Relaxed structures: In3AlP3As

One point defect at a time was put into In3AlP3As: In-on-P antisite (site 1 of 2); In vacancy (site 2 of 2); F interstitial. The perfect cell has 32 atoms. Its lattice was held, and the atoms relaxed.

In3AlP3As (Cm), relaxed in r2SCAN:
{"group": "Cm", "cell": {"a": 8.273, "b": 8.258, "c": 7.142, "beta": 125.22}, "sites": [["Al", "2a", 0.4916, 0.5, 0.9949], ["As", "2a", 0.3554, 0, 0.2388], ["In", "2a", 0.004, 0.5, 0.9976], ["In", "4b", 0.0028, 0.245, 0.5041], ["P", "2a", 0.3828, 0.5, 0.2388], ["P", "4b", 0.3803, 0.2632, 0.7609]]}

A neutral In-on-P antisite (site 1 of 2) in In3AlP3As (Cm), 32-atom cell, spin-polarized, relaxed in r2SCAN:
32
Lattice="-8.2734 0 -0.0122 4.1281 8.2585 -5.8284 4.1281 -8.2585 -5.8284" pbc="T T T"
As 1.957 -0.026 -10.331
P 6.263 -0.035 -10.334
In 6.105 1.993 -8.825
In 2.165 2.087 -8.826
In 2.043 -2.055 -8.689
In -2.069 -1.977 -8.707
P -0.016 -6.076 -7.266
P -0.021 -2.2 -7.234
P 4.124 -1.946 -7.22
P 4.128 1.956 -7.209
P -0.006 6.101 -7.244
In -0.017 2.204 -7.139
In -4.103 -4.131 -5.867
Al -0.06 -4.14 -5.916
In -4.103 4.143 -5.855
In 0.062 -0.154 -5.758
Al 4.087 -0.012 -5.84
Al -0.063 4.362 -5.681
P -1.944 -4.119 -4.493
As 1.923 -4.124 -4.49
As -2.198 -0.025 -4.412
P 2.21 -0.044 -4.388
P -2.007 4.174 -4.38
As 1.982 4.159 -4.379
In -6.198 -2.077 -2.889
In -2.064 -2.145 -2.892
In -6.217 2.007 -2.909
In -2.058 2.101 -2.903
P -0.002 -1.966 -1.406
P -0.006 1.953 -1.399
In -4.102 0.018 -0.104
Al -0.055 -0.006 -0.048

A neutral In-on-P antisite (site 1 of 2) in In3AlP3As (Cm), 32-atom cell, spin-polarized, relaxed in PBEsol (doubtful):
32
Lattice="-8.2414 0 -0.0118 4.1123 8.2266 -5.8071 4.1123 -8.2266 -5.8071" pbc="T T T"
As 1.933 -0.014 -10.259
P 6.222 -0.034 -10.28
In 6.057 1.987 -8.78
In 2.181 2.111 -8.773
In 2.05 -2.069 -8.665
In -2.064 -1.984 -8.68
P -0.017 -6.054 -7.253
P -0.014 -2.215 -7.234
P 4.112 -1.954 -7.193
P 4.112 1.952 -7.154
P -0.011 6.13 -7.216
In -0.023 2.191 -7.105
Al -0.062 -4.126 -5.901
In -4.085 -4.121 -5.836
In 0.076 -0.148 -5.798
Al 4.071 -0.028 -5.804
In -4.079 4.135 -5.822
Al -0.046 4.377 -5.703
P -1.937 -4.092 -4.465
As 1.914 -4.114 -4.466
P 2.189 -0.063 -4.377
As -2.163 -0.034 -4.413
P -1.975 4.138 -4.385
As 1.972 4.121 -4.371
In -6.179 -2.068 -2.873
In -2.06 -2.119 -2.874
In 2.042 1.976 -2.892
In -2.045 2.08 -2.9
P -0.004 -1.959 -1.392
P -0.006 1.949 -1.392
In -4.105 0.05 -0.083
Al -0.068 -0.001 -0.038

A neutral In vacancy (site 2 of 2) in In3AlP3As (Cm), 32-atom cell, relaxed in r2SCAN (doubtful: the cell, or its vacuum, may be too small for this result):
31
Lattice="-8.2734 0 -0.0122 4.1281 8.2585 -5.8284 4.1281 -8.2585 -5.8284" pbc="T T T"
P -1.149 0 -9.979
As 1.247 0 -10.046
In 1.987 -2.156 -8.689
In -1.96 -2.074 -8.689
In -1.96 2.074 -8.689
In 1.987 2.156 -8.689
P 4.141 -1.939 -7.318
P 4.141 1.939 -7.318
P -0.031 -6.24 -7.104
P 0.012 -2.239 -7.094
P 0.012 2.239 -7.094
P -0.031 6.24 -7.104
In 4.16 -4.146 -5.924
Al 4.081 0 -5.917
In 4.16 4.146 -5.924
Al -0.064 -4.242 -5.835
In 0.035 0 -5.789
Al -0.064 4.242 -5.835
P -2.013 -4.145 -4.474
As 1.982 -4.147 -4.459
As -2.224 0 -4.462
P 2.208 0 -4.459
P -2.013 4.145 -4.474
As 1.982 4.147 -4.459
In -2.227 -2.124 -2.898
In -6.09 -2.031 -2.904
In -6.09 2.031 -2.904
In -2.227 2.124 -2.898
P -0.025 -2.014 -1.588
P -0.025 2.014 -1.588
Al -0.107 0 -0.414

A neutral In vacancy (site 2 of 2) in In3AlP3As (Cm), 32-atom cell, relaxed in PBEsol (doubtful: the cell, or its vacuum, may be too small for this result):
31
Lattice="-8.2414 0 -0.0118 4.1123 8.2266 -5.8071 4.1123 -8.2266 -5.8071" pbc="T T T"
As 1.251 0 -10.013
P -1.139 0 -9.936
In -1.945 -2.066 -8.656
In 1.986 -2.148 -8.658
In -1.945 2.066 -8.656
In 1.986 2.148 -8.658
P 4.132 -1.939 -7.292
P 4.132 1.939 -7.292
P -0.034 -6.268 -7.055
P 0.021 -2.227 -7.067
P 0.021 2.227 -7.067
P -0.034 6.268 -7.055
In 4.141 -4.132 -5.902
Al 4.065 0 -5.896
In 4.141 4.132 -5.902
Al -0.07 -4.24 -5.83
In 0.036 0 -5.769
Al -0.07 4.24 -5.83
P -2.009 -4.127 -4.457
P -2.009 4.127 -4.457
As 1.971 -4.129 -4.444
As -2.21 0 -4.437
P 2.197 0 -4.438
As 1.971 4.129 -4.444
In -2.237 -2.123 -2.879
In -6.06 -2.024 -2.891
In -6.06 2.024 -2.891
In -2.237 2.123 -2.879
P -0.026 -2.018 -1.596
P -0.026 2.018 -1.596
Al -0.115 0 -0.427

A neutral F interstitial in In3AlP3As (Cm), 32-atom cell, relaxed in r2SCAN:
33
Lattice="-8.2734 0 -0.0122 4.1281 8.2585 -5.8284 4.1281 -8.2585 -5.8284" pbc="T T T"
Al -0.002 0 -11.668
In 4.24 0 -11.63
As 2.006 0 -10.256
P 6.38 0 -10.206
In -1.953 -2.055 -8.701
In -1.953 2.055 -8.701
In 2.162 -2.086 -8.643
In 2.162 2.086 -8.643
P 4.139 -6.311 -7.19
P 0.079 -6.083 -7.17
P 0.067 -2.188 -7.166
P 4.277 -2.059 -7.206
P 4.277 2.059 -7.206
P 0.067 2.188 -7.166
P 0.079 6.083 -7.17
P 4.139 6.311 -7.19
F 2.273 0 -7.108
Al 3.745 0 -6.08
In -4.016 -4.164 -5.809
Al 0.01 -4.131 -5.811
In 0.07 0 -5.761
Al 0.01 4.131 -5.811
In -4.016 4.164 -5.809
As -2.309 0 -4.535
P -1.894 -4.143 -4.391
As 2.032 -4.099 -4.396
P -1.894 4.143 -4.391
As 2.032 4.099 -4.396
P 2.18 0 -4.249
In -2.031 -2.051 -2.926
In -2.031 2.051 -2.926
In -6.144 -2.04 -2.789
In -6.144 2.04 -2.789

A neutral F interstitial in In3AlP3As (Cm), 32-atom cell, relaxed in PBEsol:
33
Lattice="-8.2414 0 -0.0118 4.1123 8.2266 -5.8071 4.1123 -8.2266 -5.8071" pbc="T T T"
In 4.226 0 -11.586
As 2.004 0 -10.212
P 6.351 0 -10.165
In -1.941 -2.048 -8.669
In -1.941 2.048 -8.669
In 2.158 -2.087 -8.612
In 2.158 2.087 -8.612
P 4.12 -6.282 -7.169
P 4.262 -2.053 -7.181
P 4.262 2.053 -7.181
P 4.12 6.282 -7.169
P 0.083 -6.065 -7.146
P 0.07 -2.168 -7.14
F 2.264 0 -7.082
P 0.07 2.168 -7.14
P 0.083 6.065 -7.146
Al 3.742 0 -6.045
In -3.999 -4.149 -5.792
Al 0.007 -4.111 -5.794
In -3.999 4.149 -5.792
Al 0.007 4.111 -5.794
In 0.061 0 -5.724
As -2.318 0 -4.529
P -1.892 -4.125 -4.373
As 2.028 -4.08 -4.379
P -1.892 4.125 -4.373
As 2.028 4.08 -4.379
P 2.164 0 -4.232
In -2.023 -2.038 -2.92
In -2.023 2.038 -2.92
In -6.118 -2.029 -2.773
In -6.118 2.029 -2.773
Al -8.227 0 -0.011
